Relaxed structures: Nb4VCrC2N4

Biaxial strain was applied to Nb4VCrC2N4 in the (100) plane. Positive strain is tensile. Indices refer to the conventional cell of the ordered crystal (Cm). The atoms and the rest of the lattice relaxed, so that the only stress is the imposed one.

Nb4VCrC2N4 (Cm), relaxed in r2SCAN+SOC:
{"group": "Cm", "cell": {"a": 5.844, "b": 5.587, "c": 7.666, "beta": 100.98}, "sites": [["C", "4b", 0.1392, 0.2504, 0.5569], ["Cr", "2a", 0.027, 0, 0.1077], ["N", "4b", 0.3025, 0.25, 0.2096], ["N", "4b", 0.4756, 0.2505, 0.9025], ["Nb", "2a", 0.1948, 0, 0.7857], ["Nb", "2a", 0.198, 0.5, 0.7858], ["Nb", "2a", 0.3585, 0.5, 0.4357], ["Nb", "2a", 0.3592, 0, 0.4353], ["V", "2a", 0.0279, 0.5, 0.1117]]}

Nb4VCrC2N4 (Cm), -3% biaxial strain in the (100) plane, relaxed in r2SCAN:
{"group": "Cm", "cell": {"a": 5.95, "b": 5.419, "c": 7.436, "beta": 100.44}, "sites": [["C", "4b", 0.1384, 0.2502, 0.5559], ["Cr", "2a", 0.0261, 0, 0.1092], ["N", "4b", 0.3017, 0.2504, 0.2071], ["N", "4b", 0.4751, 0.2506, 0.9023], ["Nb", "2a", 0.1962, 0, 0.7878], ["Nb", "2a", 0.1993, 0.5, 0.7874], ["Nb", "2a", 0.36, 0.5, 0.4361], ["Nb", "2a", 0.3606, 0, 0.4364], ["V", "2a", 0.0274, 0.5, 0.1125]]}

Nb4VCrC2N4 (Cm), -3% biaxial strain in the (100) plane, relaxed in PBEsol:
{"group": "Cm", "cell": {"a": 5.908, "b": 5.391, "c": 7.386, "beta": 100.4}, "sites": [["C", "4b", 0.1383, 0.2501, 0.5559], ["Cr", "2a", 0.0259, 0, 0.1088], ["N", "4b", 0.3015, 0.2504, 0.2067], ["N", "4b", 0.4752, 0.2507, 0.9028], ["Nb", "2a", 0.1966, 0, 0.788], ["Nb", "2a", 0.1994, 0.5, 0.7878], ["Nb", "2a", 0.3602, 0.5, 0.4362], ["Nb", "2a", 0.3607, 0, 0.4366], ["V", "2a", 0.0272, 0.5, 0.1119]]}

Nb4VCrC2N4 (Cm), -3% biaxial strain in the (100) plane, relaxed in r2SCAN+SOC:
{"group": "Cm", "cell": {"a": 5.951, "b": 5.419, "c": 7.436, "beta": 100.45}, "sites": [["C", "4b", 0.1384, 0.2502, 0.5559], ["Cr", "2a", 0.0261, 0, 0.1092], ["N", "4b", 0.3017, 0.2504, 0.2071], ["N", "4b", 0.4751, 0.2506, 0.9023], ["Nb", "2a", 0.1961, 0, 0.7877], ["Nb", "2a", 0.1993, 0.5, 0.7874], ["Nb", "2a", 0.36, 0.5, 0.4361], ["Nb", "2a", 0.3607, 0, 0.4365], ["V", "2a", 0.0273, 0.5, 0.1125]]}

Nb4VCrC2N4 (Cm), -3% biaxial strain in the (100) plane, relaxed in HSE06:
{"group": "Cm", "cell": {"a": 5.912, "b": 5.388, "c": 7.382, "beta": 100.54}, "sites": [["C", "4b", 0.1385, 0.2503, 0.5559], ["Cr", "2a", 0.0267, 0, 0.1102], ["N", "4b", 0.3016, 0.2503, 0.2069], ["N", "4b", 0.475, 0.2501, 0.9018], ["Nb", "2a", 0.196, 0, 0.7883], ["Nb", "2a", 0.1993, 0.5, 0.7878], ["Nb", "2a", 0.3597, 0.5, 0.4354], ["Nb", "2a", 0.3601, 0, 0.4355], ["V", "2a", 0.0279, 0.5, 0.1137]]}

Nb4VCrC2N4 (Cm), -1.5% biaxial strain in the (100) plane, relaxed in r2SCAN:
{"group": "Cm", "cell": {"a": 5.895, "b": 5.503, "c": 7.551, "beta": 100.69}, "sites": [["C", "4b", 0.1388, 0.2503, 0.5565], ["Cr", "2a", 0.0264, 0, 0.1084], ["N", "4b", 0.3022, 0.2502, 0.2084], ["N", "4b", 0.4753, 0.2505, 0.9025], ["Nb", "2a", 0.1954, 0, 0.7867], ["Nb", "2a", 0.1986, 0.5, 0.7866], ["Nb", "2a", 0.3593, 0.5, 0.4358], ["Nb", "2a", 0.36, 0, 0.4358], ["V", "2a", 0.0275, 0.5, 0.112]]}

Nb4VCrC2N4 (Cm), -1.5% biaxial strain in the (100) plane, relaxed in PBEsol:
{"group": "Cm", "cell": {"a": 5.852, "b": 5.474, "c": 7.501, "beta": 100.67}, "sites": [["C", "4b", 0.1388, 0.2502, 0.5566], ["Cr", "2a", 0.0262, 0, 0.108], ["N", "4b", 0.302, 0.2503, 0.2079], ["N", "4b", 0.4755, 0.2506, 0.9031], ["Nb", "2a", 0.1958, 0, 0.787], ["Nb", "2a", 0.1986, 0.5, 0.7869], ["Nb", "2a", 0.3594, 0.5, 0.4359], ["Nb", "2a", 0.36, 0, 0.4359], ["V", "2a", 0.0273, 0.5, 0.1113]]}

Nb4VCrC2N4 (Cm), -1.5% biaxial strain in the (100) plane, relaxed in r2SCAN+SOC:
{"group": "Cm", "cell": {"a": 5.895, "b": 5.503, "c": 7.551, "beta": 100.69}, "sites": [["C", "4b", 0.1388, 0.2503, 0.5564], ["Cr", "2a", 0.0264, 0, 0.1084], ["N", "4b", 0.3023, 0.2502, 0.2084], ["N", "4b", 0.4753, 0.2505, 0.9025], ["Nb", "2a", 0.1954, 0, 0.7867], ["Nb", "2a", 0.1986, 0.5, 0.7866], ["Nb", "2a", 0.3593, 0.5, 0.4358], ["Nb", "2a", 0.36, 0, 0.4358], ["V", "2a", 0.0275, 0.5, 0.112]]}

Nb4VCrC2N4 (Cm), -1.5% biaxial strain in the (100) plane, relaxed in HSE06:
{"group": "Cm", "cell": {"a": 5.857, "b": 5.471, "c": 7.496, "beta": 100.74}, "sites": [["C", "4b", 0.1388, 0.2505, 0.5563], ["Cr", "2a", 0.0269, 0, 0.1094], ["N", "4b", 0.3022, 0.2501, 0.2085], ["N", "4b", 0.4751, 0.2499, 0.9019], ["Nb", "2a", 0.1952, 0, 0.7872], ["Nb", "2a", 0.199, 0.5, 0.787], ["Nb", "2a", 0.3592, 0.5, 0.435], ["Nb", "2a", 0.3595, 0, 0.4348], ["V", "2a", 0.0278, 0.5, 0.1134]]}

Nb4VCrC2N4 (Cm), +1.5% biaxial strain in the (100) plane, relaxed in r2SCAN:
{"group": "Cm", "cell": {"a": 5.797, "b": 5.671, "c": 7.781, "beta": 101.33}, "sites": [["C", "4b", 0.1395, 0.2505, 0.5576], ["Cr", "2a", 0.0281, 0, 0.1072], ["N", "4b", 0.3024, 0.2496, 0.2106], ["N", "4b", 0.476, 0.2506, 0.9022], ["Nb", "2a", 0.1944, 0, 0.785], ["Nb", "2a", 0.1975, 0.5, 0.7851], ["Nb", "2a", 0.3575, 0.5, 0.4355], ["Nb", "2a", 0.3581, 0, 0.4348], ["V", "2a", 0.0287, 0.5, 0.1116]]}

Nb4VCrC2N4 (Cm), +1.5% biaxial strain in the (100) plane, relaxed in PBEsol:
{"group": "Cm", "cell": {"a": 5.75, "b": 5.641, "c": 7.729, "beta": 101.33}, "sites": [["C", "4b", 0.1397, 0.2504, 0.5582], ["Cr", "2a", 0.0279, 0, 0.1066], ["N", "4b", 0.3023, 0.2496, 0.2099], ["N", "4b", 0.4762, 0.2506, 0.903], ["Nb", "2a", 0.1946, 0, 0.7853], ["Nb", "2a", 0.1973, 0.5, 0.7855], ["Nb", "2a", 0.3576, 0.5, 0.4355], ["Nb", "2a", 0.358, 0, 0.4347], ["V", "2a", 0.0283, 0.5, 0.1104]]}

Nb4VCrC2N4 (Cm), +1.5% biaxial strain in the (100) plane, relaxed in r2SCAN+SOC:
{"group": "Cm", "cell": {"a": 5.797, "b": 5.671, "c": 7.781, "beta": 101.34}, "sites": [["C", "4b", 0.1394, 0.2505, 0.5576], ["Cr", "2a", 0.0282, 0, 0.1072], ["N", "4b", 0.3023, 0.2496, 0.2106], ["N", "4b", 0.476, 0.2506, 0.9022], ["Nb", "2a", 0.1944, 0, 0.785], ["Nb", "2a", 0.1975, 0.5, 0.7852], ["Nb", "2a", 0.3575, 0.5, 0.4356], ["Nb", "2a", 0.3581, 0, 0.4348], ["V", "2a", 0.0287, 0.5, 0.1117]]}

Nb4VCrC2N4 (Cm), +1.5% biaxial strain in the (100) plane, relaxed in HSE06:
{"group": "Cm", "cell": {"a": 5.758, "b": 5.637, "c": 7.725, "beta": 101.27}, "sites": [["C", "4b", 0.1393, 0.2508, 0.557], ["Cr", "2a", 0.0278, 0, 0.1079], ["N", "4b", 0.3027, 0.2498, 0.2113], ["N", "4b", 0.4757, 0.2502, 0.9015], ["Nb", "2a", 0.1942, 0, 0.7854], ["Nb", "2a", 0.1981, 0.5, 0.7853], ["Nb", "2a", 0.3577, 0.5, 0.4346], ["Nb", "2a", 0.3581, 0, 0.4339], ["V", "2a", 0.0289, 0.5, 0.1133]]}

Nb4VCrC2N4 (Cm), +3% biaxial strain in the (100) plane, relaxed in r2SCAN:
{"group": "Cm", "cell": {"a": 5.757, "b": 5.755, "c": 7.896, "beta": 101.73}, "sites": [["C", "4b", 0.1395, 0.2505, 0.5581], ["Cr", "2a", 0.0298, 0, 0.107], ["N", "4b", 0.3019, 0.2489, 0.2114], ["N", "4b", 0.4764, 0.2507, 0.9014], ["Nb", "2a", 0.1943, 0, 0.7845], ["Nb", "2a", 0.1972, 0.5, 0.7847], ["Nb", "2a", 0.3565, 0.5, 0.4357], ["Nb", "2a", 0.3569, 0, 0.4344], ["V", "2a", 0.0297, 0.5, 0.1118]]}

Nb4VCrC2N4 (Cm), +3% biaxial strain in the (100) plane, relaxed in PBEsol:
{"group": "Cm", "cell": {"a": 5.71, "b": 5.724, "c": 7.843, "beta": 101.73}, "sites": [["C", "4b", 0.14, 0.2504, 0.5588], ["Cr", "2a", 0.0294, 0, 0.1062], ["N", "4b", 0.3019, 0.249, 0.2106], ["N", "4b", 0.4766, 0.2507, 0.9024], ["Nb", "2a", 0.1942, 0, 0.7847], ["Nb", "2a", 0.1968, 0.5, 0.785], ["Nb", "2a", 0.3566, 0.5, 0.4356], ["Nb", "2a", 0.3568, 0, 0.4344], ["V", "2a", 0.0292, 0.5, 0.1104]]}

Nb4VCrC2N4 (Cm), +3% biaxial strain in the (100) plane, relaxed in r2SCAN+SOC:
{"group": "Cm", "cell": {"a": 5.756, "b": 5.755, "c": 7.896, "beta": 101.73}, "sites": [["C", "4b", 0.1396, 0.2506, 0.5582], ["Cr", "2a", 0.0299, 0, 0.107], ["N", "4b", 0.3018, 0.249, 0.2113], ["N", "4b", 0.4764, 0.2507, 0.9015], ["Nb", "2a", 0.1942, 0, 0.7845], ["Nb", "2a", 0.1972, 0.5, 0.7847], ["Nb", "2a", 0.3565, 0.5, 0.4357], ["Nb", "2a", 0.3569, 0, 0.4344], ["V", "2a", 0.0298, 0.5, 0.1118]]}

Nb4VCrC2N4 (Cm), +3% biaxial strain in the (100) plane, relaxed in HSE06:
{"group": "Cm", "cell": {"a": 5.719, "b": 5.721, "c": 7.839, "beta": 101.62}, "sites": [["C", "4b", 0.1393, 0.2509, 0.5574], ["Cr", "2a", 0.0291, 0, 0.1079], ["N", "4b", 0.3025, 0.2495, 0.2122], ["N", "4b", 0.476, 0.2504, 0.9007], ["Nb", "2a", 0.194, 0, 0.785], ["Nb", "2a", 0.1977, 0.5, 0.7849], ["Nb", "2a", 0.3567, 0.5, 0.4346], ["Nb", "2a", 0.3571, 0, 0.4336], ["V", "2a", 0.0297, 0.5, 0.1136]]}

Nb4VCrC2N4 (Cm), +3% biaxial strain in the (100) plane, other dimensions held, relaxed in r2SCAN:
{"group": "Cm", "cell": {"a": 5.851, "b": 5.755, "c": 7.896, "beta": 101.31}, "sites": [["C", "4b", 0.1393, 0.2505, 0.5575], ["Cr", "2a", 0.0288, 0, 0.1072], ["N", "4b", 0.302, 0.2494, 0.2117], ["N", "4b", 0.4759, 0.2508, 0.901], ["Nb", "2a", 0.1945, 0, 0.7847], ["Nb", "2a", 0.1978, 0.5, 0.7848], ["Nb", "2a", 0.3573, 0.5, 0.4359], ["Nb", "2a", 0.3581, 0, 0.4351], ["V", "2a", 0.0291, 0.5, 0.112]]}

Nb4VCrC2N4 (Cm), +3% biaxial strain in the (100) plane, other dimensions held, relaxed in PBEsol:
{"group": "Cm", "cell": {"a": 5.807, "b": 5.724, "c": 7.843, "beta": 101.31}, "sites": [["C", "4b", 0.1396, 0.2504, 0.5581], ["Cr", "2a", 0.0285, 0, 0.1063], ["N", "4b", 0.302, 0.2493, 0.211], ["N", "4b", 0.4761, 0.2507, 0.9019], ["Nb", "2a", 0.1946, 0, 0.7849], ["Nb", "2a", 0.1975, 0.5, 0.7852], ["Nb", "2a", 0.3574, 0.5, 0.4359], ["Nb", "2a", 0.358, 0, 0.4351], ["V", "2a", 0.0287, 0.5, 0.1106]]}

Nb4VCrC2N4 (Cm), +3% biaxial strain in the (100) plane, other dimensions held, relaxed in r2SCAN+SOC:
{"group": "Cm", "cell": {"a": 5.85, "b": 5.755, "c": 7.896, "beta": 101.3}, "sites": [["C", "4b", 0.1393, 0.2506, 0.5574], ["Cr", "2a", 0.0288, 0, 0.1071], ["N", "4b", 0.302, 0.2494, 0.2118], ["N", "4b", 0.4759, 0.2508, 0.901], ["Nb", "2a", 0.1944, 0, 0.7847], ["Nb", "2a", 0.1978, 0.5, 0.7848], ["Nb", "2a", 0.3574, 0.5, 0.436], ["Nb", "2a", 0.3581, 0, 0.4351], ["V", "2a", 0.0292, 0.5, 0.1121]]}

Nb4VCrC2N4 (Cm), +3% biaxial strain in the (100) plane, other dimensions held, relaxed in HSE06:
{"group": "Cm", "cell": {"a": 5.811, "b": 5.721, "c": 7.839, "beta": 101.29}, "sites": [["C", "4b", 0.1392, 0.2509, 0.5568], ["Cr", "2a", 0.0282, 0, 0.1079], ["N", "4b", 0.3026, 0.25, 0.2127], ["N", "4b", 0.4754, 0.2504, 0.9], ["Nb", "2a", 0.1941, 0, 0.7851], ["Nb", "2a", 0.1982, 0.5, 0.7849], ["Nb", "2a", 0.3575, 0.5, 0.4349], ["Nb", "2a", 0.3581, 0, 0.4341], ["V", "2a", 0.0295, 0.5, 0.114]]}
